Relaxed structures: Sc2ZrIn

Films of Sc2ZrIn with (100) faces were cut to different thicknesses. Each has the bulk's composition, and bare surfaces. Indices refer to the conventional cell of the ordered crystal (I4/mmm). On the tetragonal axes of the simpler crystal in which Zr and In aren't told apart, (100) is of the type {110}. The in-plane lattice was held at the bulk's, and all atoms relaxed.

Sc2ZrIn (I4/mmm), relaxed in PBEsol (our DFT code):
{"group": "I4/mmm", "cell": {"a": 4.379, "c": 9.094}, "sites": [["In", "2b", 0, 0, 0.5], ["Sc", "4d", 0, 0.5, 0.25], ["Zr", "2a", 0, 0, 0]]}

Sc2ZrIn (I4/mmm), relaxed in BEEF-vdW (VASP):
{"group": "I4/mmm", "cell": {"a": 4.444, "c": 9.265}, "sites": [["In", "2b", 0, 0, 0.5], ["Sc", "4d", 0, 0.5, 0.25], ["Zr", "2a", 0, 0, 0]]}

The (100) surface of Sc2ZrIn (I4/mmm), 6.6 Å film, relaxed in r2SCAN (our DFT code):
12
Lattice="4.4112 0 0 0 9.3457 0 0 0 17.3791" pbc="T T F"
Sc 0 2.318 6.529
Zr 2.206 4.673 6.497
Sc 0 7.028 6.529
In 2.206 0 6.682
Zr 0 0 8.69
Sc 2.206 2.463 8.69
In 0 4.673 8.69
Sc 2.206 6.882 8.69
In 2.206 0 10.697
Sc 0 2.318 10.85
Sc 0 7.028 10.85
Zr 2.206 4.673 10.882

The (100) surface of Sc2ZrIn (I4/mmm), 6.6 Å film, relaxed in PBEsol (our DFT code):
12
Lattice="4.3791 0 0 0 9.0944 0 0 0 17.3791" pbc="T T F"
Sc 0 2.245 6.529
Zr 2.19 4.547 6.538
Sc 0 6.85 6.529
In 2.19 0 6.657
Zr 0 0 8.69
Sc 2.19 2.392 8.69
In 0 4.547 8.69
Sc 2.19 6.702 8.69
In 2.19 0 10.722
Zr 2.19 4.547 10.841
Sc 0 2.245 10.85
Sc 0 6.85 10.85

The (100) surface of Sc2ZrIn (I4/mmm), 6.6 Å film, relaxed in BEEF-vdW (VASP):
12
Lattice="4.4438 0 0 0 9.2653 0 0 0 17.3791" pbc="T T F"
Sc 0 2.306 6.511
Zr 2.222 4.633 6.488
Sc 0 6.96 6.511
In 2.222 0 6.6
Zr 0 0 8.69
Sc 2.222 2.435 8.69
In 0 4.633 8.69
Sc 2.222 6.83 8.69
In 2.222 0 10.779
Sc 0 2.306 10.868
Zr 2.222 4.633 10.891
Sc 0 6.96 10.868

The (100) surface of Sc2ZrIn (I4/mmm), 8.8 Å film, relaxed in r2SCAN (our DFT code):
16
Lattice="4.4112 0 0 0 9.3457 0 0 0 19.5686" pbc="T T F"
Sc 0 2.282 6.497
Sc 0 7.064 6.497
In 2.206 0 6.611
Zr 2.206 4.673 6.586
In 0 4.673 8.64
Zr 0 0 8.656
Sc 2.206 2.355 8.652
Sc 2.206 6.991 8.652
In 2.206 0 10.929
Sc 0 2.318 10.916
Zr 2.206 4.673 10.913
Sc 0 7.028 10.916
Zr 0 0 12.983
In 0 4.673 12.957
Sc 2.206 2.391 13.072
Sc 2.206 6.955 13.072

The (100) surface of Sc2ZrIn (I4/mmm), 8.8 Å film, relaxed in PBEsol (our DFT code):
16
Lattice="4.3791 0 0 0 9.0944 0 0 0 19.5686" pbc="T T F"
Sc 0 2.242 6.508
Sc 0 6.852 6.508
In 2.19 0 6.576
Zr 2.19 4.547 6.66
Zr 0 0 8.61
Sc 2.19 2.29 8.664
In 0 4.547 8.679
Sc 2.19 6.804 8.664
In 2.19 0 10.89
Sc 0 2.257 10.905
Sc 0 6.837 10.905
Zr 2.19 4.547 10.959
Zr 0 0 12.909
In 0 4.547 12.993
Sc 2.19 2.305 13.06
Sc 2.19 6.79 13.06

The (100) surface of Sc2ZrIn (I4/mmm), 8.8 Å film, relaxed in BEEF-vdW (VASP):
16
Lattice="4.4438 0 0 0 9.2653 0 0 0 19.5686" pbc="T T F"
In 2.222 0 6.494
Sc 0 2.301 6.476
Sc 0 6.964 6.476
Zr 2.222 4.633 6.597
Zr 0 0 8.586
Sc 2.222 2.329 8.65
In 0 4.633 8.672
Sc 2.222 6.936 8.65
In 2.222 0 10.896
Sc 0 2.304 10.919
Sc 0 6.962 10.919
Zr 2.222 4.633 10.983
Zr 0 0 12.971
Sc 2.222 2.332 13.093
In 0 4.633 13.075
Sc 2.222 6.934 13.093

The (100) surface of Sc2ZrIn (I4/mmm), 10.9 Å film, relaxed in r2SCAN (our DFT code):
20
Lattice="4.4112 0 0 0 9.3457 0 0 0 21.7581" pbc="T T F"
Sc 0 2.273 6.481
Zr 2.206 4.673 6.5
Sc 0 7.073 6.481
In 2.206 0 6.641
Sc 2.206 2.405 8.64
In 0 4.673 8.612
Sc 2.206 6.94 8.64
Zr 0 0 8.706
In 2.206 0 10.879
Sc 0 2.38 10.879
Zr 2.206 4.673 10.879
Sc 0 6.965 10.879
Zr 0 0 13.052
Sc 2.206 2.405 13.119
In 0 4.673 13.146
Sc 2.206 6.94 13.119
In 2.206 0 15.117
Sc 0 2.273 15.277
Zr 2.206 4.673 15.259
Sc 0 7.073 15.277

The (100) surface of Sc2ZrIn (I4/mmm), 10.9 Å film, relaxed in PBEsol (our DFT code):
20
Lattice="4.3791 0 0 0 9.0944 0 0 0 21.7581" pbc="T T F"
Sc 0 2.223 6.502
Sc 0 6.872 6.502
In 2.19 0 6.621
Zr 2.19 4.547 6.585
Zr 0 0 8.68
Sc 2.19 2.328 8.663
In 0 4.547 8.65
Sc 2.19 6.766 8.663
In 2.19 0 10.879
Sc 0 2.297 10.879
Zr 2.19 4.547 10.879
Sc 0 6.798 10.879
Zr 0 0 13.078
Sc 2.19 2.328 13.095
In 0 4.547 13.108
Sc 2.19 6.766 13.095
In 2.19 0 15.137
Zr 2.19 4.547 15.173
Sc 0 2.223 15.256
Sc 0 6.872 15.256

The (100) surface of Sc2ZrIn (I4/mmm), 10.9 Å film, relaxed in BEEF-vdW (VASP):
20
Lattice="4.4438 0 0 0 9.2653 0 0 0 21.7581" pbc="T T F"
In 2.222 0 6.519
Sc 0 2.283 6.451
Zr 2.222 4.633 6.505
Sc 0 6.982 6.451
Zr 0 0 8.638
Sc 2.222 2.369 8.631
In 0 4.633 8.625
Sc 2.222 6.896 8.631
In 2.222 0 10.879
Sc 0 2.339 10.879
Zr 2.222 4.633 10.879
Sc 0 6.926 10.879
Zr 0 0 13.12
Sc 2.222 2.369 13.127
In 0 4.633 13.133
Sc 2.222 6.896 13.127
In 2.222 0 15.239
Sc 0 2.283 15.307
Zr 2.222 4.633 15.253
Sc 0 6.982 15.307

The (100) surface of Sc2ZrIn (I4/mmm), 13.1 Å film, relaxed in r2SCAN (our DFT code):
24
Lattice="4.4112 0 0 0 9.3457 0 0 0 23.9476" pbc="T T F"
Sc 0 2.282 6.479
Zr 2.206 4.673 6.511
Sc 0 7.064 6.479
In 2.206 0 6.616
Sc 2.206 2.394 8.639
In 0 4.673 8.627
Sc 2.206 6.952 8.639
Zr 0 0 8.672
In 2.206 0 10.87
Sc 0 2.347 10.877
Zr 2.206 4.673 10.902
Sc 0 6.999 10.877
Zr 0 0 13.045
Sc 2.206 2.326 13.071
In 0 4.673 13.077
Sc 2.206 7.019 13.071
In 2.206 0 15.321
Sc 0 2.279 15.309
Zr 2.206 4.673 15.276
Sc 0 7.067 15.309
In 0 4.673 17.332
Zr 0 0 17.437
Sc 2.206 2.391 17.469
Sc 2.206 6.955 17.469

The (100) surface of Sc2ZrIn (I4/mmm), 13.1 Å film, relaxed in PBEsol (our DFT code):
24
Lattice="4.3791 0 0 0 9.0944 0 0 0 23.9476" pbc="T T F"
Sc 0 2.233 6.51
Sc 0 6.862 6.51
In 2.19 0 6.604
Zr 2.19 4.547 6.61
Zr 0 0 8.653
Sc 2.19 2.322 8.669
In 0 4.547 8.672
Sc 2.19 6.772 8.669
In 2.19 0 10.87
Sc 0 2.277 10.888
Zr 2.19 4.547 10.922
Sc 0 6.817 10.888
Zr 0 0 13.026
Sc 2.19 2.27 13.059
In 0 4.547 13.078
Sc 2.19 6.824 13.059
In 2.19 0 15.276
Sc 0 2.225 15.279
Zr 2.19 4.547 15.294
Sc 0 6.87 15.279
Zr 0 0 17.338
In 0 4.547 17.343
Sc 2.19 2.315 17.438
Sc 2.19 6.78 17.438

The (100) surface of Sc2ZrIn (I4/mmm), 13.1 Å film, relaxed in BEEF-vdW (VASP):
24
Lattice="4.4438 0 0 0 9.2653 0 0 0 23.9476" pbc="T T F"
Sc 0 2.293 6.442
Sc 0 6.972 6.442
In 2.222 0 6.487
Zr 2.222 4.633 6.51
Zr 0 0 8.596
Sc 2.222 2.363 8.62
In 0 4.633 8.63
Sc 2.222 6.902 8.62
In 2.222 0 10.849
Sc 0 2.322 10.87
Zr 2.222 4.633 10.906
Sc 0 6.943 10.87
Zr 0 0 13.042
Sc 2.222 2.31 13.077
In 0 4.633 13.098
Sc 2.222 6.955 13.077
In 2.222 0 15.318
Sc 0 2.269 15.328
Sc 0 6.996 15.328
Zr 2.222 4.633 15.351
Zr 0 0 17.438
Sc 2.222 2.339 17.506
In 0 4.633 17.461
Sc 2.222 6.926 17.506
